Crystal record: Ti4C2TeSe (P-6m2)

Ti4C2TeSe was built from Zr4C2TeSe (P-6m2) by replacing Zr by Ti.

Method
r2SCAN: meta-GGA DFT (our DFT code), gave the structure
HSE06: hybrid DFT (our DFT code), relaxed for itself
PBEsol: plane-wave DFT (our DFT code), relaxed for itself
RPA@r2SCAN: random-phase approximation (VASP), at the r2SCAN geometry

Computing times, on virtual CPUs of a shared AMD EPYC server
Method | k-points | One run
r2SCAN (our DFT code) | 12×12×3 | 52 s on 1 CPU
PBEsol (our DFT code) | 12×12×3 | 31 s on 1 CPU
r2SCAN+rVV10 (VASP) | 12×12×3 | not given
HSE06 (our DFT code) | 11×11×3 | 51 s on 6 CPUs
RPA@r2SCAN (VASP) | n/a | not given
One run is the wall time to compute the 8-atom cell from scratch, at fixed geometry with those k-points, plus any analysis of its bands, orbitals and charges, which differs between methods. The RPA's time for a cell covers about twenty starts of its program, on the primitive cell and several k-meshes, which count as one run.

The formation energy's elemental references include diamond-cubic C. The RPA's numerical error is about 5 meV per atom in a crystal with a clear gap and 15 in one without, or at times three times that, so it doesn't resolve smaller differences.

Structure
The crystal is hexagonal (P-6m2). Its primitive cell in fractional coordinates:
a, b, c = 3.308, 3.308, 12.033 Å; α, β, γ = 90°, 90°, 120°
C 0.6667 0.3333 0.2598
C 0.6667 0.3333 0.7402
Se 0.3333 0.6667 0.5
Ti 0 0 0.3492
Ti 0 0 0.6508
Ti 0.3333 0.6667 0.1724
Ti 0.3333 0.6667 0.8276
Te 0 0 0

Stability
At 0 K, PBEsol finds no imaginary vibration at the zone centre.

Properties
Property | r2SCAN | HSE06 | PBEsol | RPA@r2SCAN
Formation energy (eV/atom) | −1.061 | −1.048 | −1.013 | −0.995
Volume per atom (Å³) | 14.25 | 13.95 | 13.83 | n/a
Bulk modulus (GPa) | 159 | n/a | 164 | n/a
Shear modulus (GPa) | 112 | n/a | 116 | n/a
Debye temperature from elasticity (K) | 580 | n/a | 587 | n/a
Highest TO phonon at Γ (cm⁻¹) | n/a | n/a | 592 | n/a

It has no band gap in r2SCAN. It has none in HSE06 either. The machine-learned potential SevenNet-l3i5 disagrees on the shear modulus, giving 51 GPa.